Computed properties of Ca3Cu2Hg2P4 (P-3m1)

This crystal was derived from Ca3Cu2Zn2P4 (P-3m1) by replacing Zn by Hg.

Method
GPAW relaxed the cell in PBEsol, with GPAW's PBE PAW data sets, plane waves to 550 eV, Gaussian smearing of 0.1 eV. That geometry also served for the hybrid HSE06 (VASP). A copy was also relaxed with the machine-learned potential PET-OMAD-S.

Computing times, on virtual CPUs of a shared Intel Xeon server
Method | k-points | One run
PBEsol (GPAW) | 7×7×2 | 4.3 min on 2 CPUs
r2SCAN (VASP) | 7×7×2 | not given
HSE06 (VASP) | 4×4×1 | not given
r2SCAN0 (VASP) | 4×4×1 | not given
G0W0@r2SCAN (VASP) | 4×4×1 | not given
evGW0@r2SCAN (VASP) | 4×4×1 | not given
PET-OMAD-S | n/a | under 1 s on 1 CPU
One run is the wall time to compute the 11-atom cell from scratch, at fixed geometry with those k-points, plus any analysis of its bands, orbitals and charges, which differs between methods. Semilocal runs correct the energies, forces and stresses of r2SCAN0 (VASP) for a coarse k-mesh, and a single run's time leaves them out.

Spin-orbit coupling is left out of the properties listed below, though the crystal holds Hg. The formation energy's elemental references include orthorhombic P.

Structure
The crystal is trigonal (P-3m1). Its primitive cell in POSCAR format:
Ca3Cu2Hg2P4
1.0
4.1242 0 0
-2.0621 3.5717 0
0 0 14.7224
P Ca Cu Hg
4 3 2 2
Direct
0.3333 0.6667 0.3705
0.6667 0.3333 0.6295
0.3333 0.6667 0.871
0.6667 0.3333 0.129
0 0 0
0 0 0.2579
0 0 0.7421
0.3333 0.6667 0.1317
0.6667 0.3333 0.8683
0.3333 0.6667 0.5704
0.6667 0.3333 0.4296

Hg has 4 P at 2.54 to 2.94 Å.

Properties
Band gap (eV): PBEsol gives 0.12, HSE06 gives 0.82
Formation energy (eV/atom): PBEsol gives −0.648, PET-OMAD-S gives −0.643
Volume per atom (Å³): PBEsol gives 19.72, PET-OMAD-S gives 19.61
Bulk modulus (GPa): PBEsol gives 70, PET-OMAD-S gives 65
Shear modulus (GPa): PBEsol gives 37, PET-OMAD-S gives 29
Debye temperature from elasticity (K): PBEsol gives 305, PET-OMAD-S gives 272

Local-orbital vdW-DF2 in the program SIESTA disagrees on the volume per atom, giving 22.31 Å³.

Stability
At 0 K, PBEsol finds no imaginary vibration at the zone centre, though PET-OMAD-S finds a vibration that is very soft or unstable.